Relaxed structures: AuSn

The outermost plane of Sn on both faces of a (10-10) film of AuSn was replaced by Pd, Ag or Cd. The film has 12 atoms in its cell. They relaxed, at the in-plane lattice that an earlier step gave it.

A (10-10) film of AuSn, about 12 Å thick, relaxed in PBE:
12
Lattice="4.4141 0 0 0 5.6596 0 0 0 23.194" pbc="T T F"
Sn 0 1.415 6.724
Au 2.207 2.838 7.867
Au 2.207 5.652 7.867
Sn 0 4.245 8.983
Sn 2.207 1.415 10.4
Au 0 0 11.597
Au 0 2.83 11.597
Sn 2.207 4.245 12.794
Sn 0 1.415 14.211
Au 2.207 0.008 15.327
Au 2.207 2.822 15.327
Sn 0 4.245 16.47

A (10-10) film of AuSn, about 12 Å thick, with Pd for the outermost Sn, relaxed in PBE:
12
Lattice="4.4141 0 0 0 5.6596 0 0 0 22.7448" pbc="T T F"
Au 2.207 0.014 7.633
Au 2.207 2.815 7.633
Sn 0 4.245 8.52
Pd 0 1.415 8.77
Sn 2.207 1.415 10.352
Au 0 0 11.372
Au 0 2.83 11.372
Sn 2.207 4.245 12.393
Pd 0 4.245 13.974
Sn 0 1.415 14.225
Au 2.207 2.844 15.112
Au 2.207 5.645 15.112

A (10-10) film of AuSn, about 12 Å thick, with Ag for the outermost Sn, relaxed in PBE:
12
Lattice="4.4141 0 0 0 5.6596 0 0 0 22.7448" pbc="T T F"
Ag 0 1.415 6.859
Au 2.207 2.85 7.672
Au 2.207 5.639 7.672
Sn 0 4.245 8.781
Sn 2.207 1.415 10.165
Au 0 0 11.372
Au 0 2.83 11.372
Sn 2.207 4.245 12.58
Sn 0 1.415 13.963
Au 2.207 0.02 15.073
Au 2.207 2.809 15.073
Ag 0 4.245 15.885

A (10-10) film of AuSn, about 12 Å thick, with Cd for the outermost Sn, relaxed in PBE:
12
Lattice="4.4141 0 0 0 5.6596 0 0 0 22.7448" pbc="T T F"
Cd 0 1.415 6.703
Au 2.207 2.848 7.645
Au 2.207 5.641 7.645
Sn 0 4.245 8.789
Sn 2.207 1.415 10.2
Au 0 0 11.372
Au 0 2.83 11.372
Sn 2.207 4.245 12.545
Sn 0 1.415 13.955
Au 2.207 0.018 15.1
Au 2.207 2.812 15.1
Cd 0 4.245 16.042
